Relaxed structures: TaMoN2

In TaMoN2, one Mo atom in 9 (site 2 of 3) was replaced by Nb or W. All runs used one cell of 36 atoms, in which the atoms and the lattice relaxed.

TaMoN2 (P-6), relaxed in PBEsol:
{"group": "P-6", "cell": {"a": 5.139, "c": 5.727}, "sites": [["Mo", "1c", "1/3", "2/3", 0], ["Mo", "1e", "2/3", "1/3", 0], ["Mo", "1f", "2/3", "1/3", 0.5], ["N", "6l", 0.0008, 0.3923, 0.2481], ["Ta", "1d", "1/3", "2/3", 0.5], ["Ta", "2g", 0, 0, 0.2506]]}

Nb substituting for Mo (site 2 of 3) in TaMoN2 (P-6), 1 in 9, relaxed in PBEsol:
{"group": "R3", "cell": {"a": 8.904, "c": 17.229}, "sites": [["Mo", "3a", 0, 0, 0.1669], ["Mo", "3a", 0, 0, 0.4997], ["Mo", "9b", 0.0001, 0.3337, 0.8333], ["Mo", "9b", 0.0005, 0.3337, 0.6667], ["N", "9b", 0.202, 0.0721, 0.0841], ["N", "9b", 0.2021, 0.072, 0.2498], ["N", "9b", 0.2023, 0.0721, 0.5825], ["N", "9b", 0.2024, 0.4632, 0.4162], ["N", "9b", 0.2024, 0.072, 0.4171], ["N", "9b", 0.2024, 0.4632, 0.5837], ["Nb", "3a", 0, 0, 0.8333], ["Ta", "3a", 0, 0, 0.0006], ["Ta", "3a", 0, 0, 0.3334], ["Ta", "3a", 0, 0, 0.6658], ["Ta", "9b", 0.0003, 0.6663, 0.7497], ["Ta", "9b", 0.0003, 0.6663, 0.9169]]}

W substituting for Mo (site 2 of 3) in TaMoN2 (P-6), 1 in 9, relaxed in PBEsol:
{"group": "R3", "cell": {"a": 8.899, "c": 17.204}, "sites": [["Mo", "3a", 0, 0, 0.1669], ["Mo", "3a", 0, 0, 0.4999], ["Mo", "9b", 0.0003, 0.3326, 0.1667], ["Mo", "9b", 0.0009, 0.3336, 0.6667], ["N", "9b", 0.2008, 0.0722, 0.7513], ["N", "9b", 0.201, 0.0726, 0.9152], ["N", "9b", 0.2021, 0.0716, 0.2498], ["N", "9b", 0.2021, 0.0721, 0.0838], ["N", "9b", 0.2024, 0.0717, 0.5827], ["N", "9b", 0.2025, 0.4642, 0.0838], ["Ta", "3a", 0, 0, 0.0004], ["Ta", "3a", 0, 0, 0.3335], ["Ta", "3a", 0, 0, 0.6661], ["Ta", "9b", 0.0002, 0.6663, 0.7498], ["Ta", "9b", 0.0003, 0.6676, 0.2502], ["W", "3a", 0, 0, 0.8333]]}

W substituting for Mo (site 2 of 3) in TaMoN2 (P-6), 1 in 9, relaxed in r2SCAN:
{"group": "R3", "cell": {"a": 8.95, "c": 17.299}, "sites": [["Mo", "3a", 0, 0, 0.1669], ["Mo", "3a", 0, 0, 0.4999], ["Mo", "9b", 0.0001, 0.3324, 0.1667], ["Mo", "9b", 0.001, 0.3336, 0.6667], ["N", "9b", 0.2007, 0.0736, 0.7514], ["N", "9b", 0.2008, 0.074, 0.9151], ["N", "9b", 0.2022, 0.0732, 0.25], ["N", "9b", 0.2023, 0.0737, 0.0836], ["N", "9b", 0.2027, 0.0731, 0.5829], ["N", "9b", 0.2028, 0.0731, 0.417], ["Ta", "3a", 0, 0, 0.0003], ["Ta", "3a", 0, 0, 0.3335], ["Ta", "3a", 0, 0, 0.6661], ["Ta", "9b", 0.0002, 0.6663, 0.7496], ["Ta", "9b", 0.0003, 0.6676, 0.2503], ["W", "3a", 0, 0, 0.8332]]}
